Relaxed structures: CuRh2N2Cl2

One point defect at a time was put into CuRh2N2Cl2: Rh-on-Cu antisite (3-fold site); Cu-on-Rh antisite (site 2 of 2). The perfect cell has 28 atoms. Its lattice was held, and the atoms relaxed.

A neutral Rh-on-Cu antisite (3-fold site) in CuRh2N2Cl2 (R3m), 28-atom cell, relaxed in PBEsol (Quantum ESPRESSO):
28
Lattice="4.1934 3.3629 -3.1034 -4.1934 -3.3629 -3.1034 -9.9869 6.7254 0" pbc="T T T"
N -6.496 6.797 -4.794
Cl -6.243 3.472 -4.672
Cl -1.17 0.009 -4.635
Rh -3.687 0.308 -4.649
Rh -8.756 3.654 -4.542
N -1.475 3.47 -4.44
Cl -3.24 -1.651 -3.103
Rh -6.515 -0.468 -3.103
Cl -7.987 1.367 -3.103
N -3.557 1.571 -3.103
Cl 0.97 1.654 -3.103
Rh -1.599 1.982 -3.103
Rh -10.7 2.095 -3.103
Cu -4.694 2.989 -3.103
Rh -10.851 4.939 -3.103
N 0.331 4.918 -3.103
N -8.781 4.965 -3.103
Rh -1.71 4.997 -3.103
Cl -4.123 5.173 -3.103
Cu -7.454 6.432 -3.103
N -4.264 8.181 -3.103
Cu -5.394 9.59 -3.103
N -1.475 3.47 -1.767
Rh -8.756 3.654 -1.665
Cl -1.17 0.009 -1.571
Rh -3.687 0.308 -1.558
Cl -6.243 3.472 -1.534
N -6.496 6.797 -1.412

A neutral Cu-on-Rh antisite (site 2 of 2) in CuRh2N2Cl2 (R3m), 28-atom cell, relaxed in PBEsol (Quantum ESPRESSO):
28
Lattice="4.1934 3.3629 -3.1034 -4.1934 -3.3629 -3.1034 -9.9869 6.7254 0" pbc="T T T"
Rh -3.722 0.288 -4.717
Cl -6.203 3.407 -4.689
N -6.473 6.711 -4.732
Cl -1.237 0.078 -4.621
Rh -8.76 3.683 -4.568
N -1.49 3.428 -4.505
Cl -3.287 -1.566 -3.103
Cu -6.644 -0.307 -3.103
Cl -8.113 1.525 -3.103
N -3.514 1.518 -3.103
Cl 1.022 1.59 -3.103
Rh -1.542 2.036 -3.103
Rh -10.738 2.096 -3.103
Cu -4.653 2.938 -3.103
Cu -10.78 4.85 -3.103
N -8.674 4.945 -3.103
Rh -1.659 4.933 -3.103
N 0.404 4.947 -3.103
Cl -4.06 5.125 -3.103
Cu -7.37 6.326 -3.103
N -4.357 8.297 -3.103
Cu -5.492 9.712 -3.103
N -1.49 3.428 -1.702
Cl -1.237 0.078 -1.586
Rh -8.76 3.683 -1.639
Rh -3.722 0.288 -1.49
Cl -6.203 3.407 -1.518
N -6.473 6.711 -1.474
